TaNb3As4 (C2)

TaNb3As4 was derived from NbAs (I41md) by replacing 25% of the Nb by Ta in an ordered pattern.

How was it computed?
Structure relaxed by r2SCAN in the program VASP. Relaxed separately: PBEsol (VASP).

Computing times, on virtual CPUs of a shared Intel Xeon server
Method | k-points | One run
r2SCAN (VASP) | 6×6×6 | 5.8 min on 1 CPU
PBEsol (VASP) | 6×6×6 | 3 min on 1 CPU
mBEEF (VASP) | 6×6×6 | 6.4 min on 1 CPU
HSE06 (VASP) | 3×3×3 | 8.8 min on 2 CPUs
One run is the wall time to compute the 8-atom cell from scratch, at fixed geometry with those k-points, plus any analysis of its bands, orbitals and charges, which differs between methods.

The thermal expansion is from quasi-harmonic theory to first order, for the perfect crystal. Against 74 measured crystals, r2SCAN's mean coefficient was typically 10% off, and one time in ten 30% or more. PBEsol's was no worse, at 9% and 21%. The phonons were computed in supercells, with k-meshes of their own. The learned potential's expansion is only a rough guide: typically 10% off PBEsol's, and at times a third or more. The heat capacity is that of harmonic phonons and any free electrons at the static lattice, with the work of expansion. Against 65 measured crystals, the heat capacity in r2SCAN or PBEsol was typically 1.5% off, and one time in ten 5% or more.

Where are the atoms?
Monoclinic, C2 (No. 5), with a = 4.883 Å, b = 11.760 Å, c = 4.883 Å, β = 90.1°
As 2b (0, 0.0830, 1/2), 2a (0, 0.5830, 0), 4c (0.251, 0.3333, 0.250)
Ta 2a (0, 0.0013, 0)
Nb 2b (0, 0.5003, 1/2), 4c (0.249, 0.2509, 0.750)

What does the calculation predict?
Property | Method and value
Formation energy (eV/atom) | r2SCAN gives −0.759, PBEsol gives −0.715
Volume per atom (Å³) | r2SCAN gives 17.52, PBEsol gives 17.13
Mean linear thermal expansion coefficient at 300 K (10⁻⁶/K) | r2SCAN gives 6.25, PBEsol gives 6.05
Heat capacity at constant pressure at 300 K (J/(K·mol of atoms)) | r2SCAN gives 23.2, PBEsol gives 23.1

It has no band gap in r2SCAN.

What is known of its stability?
At 0 K, r2SCAN finds no imaginary vibration at the zone centre.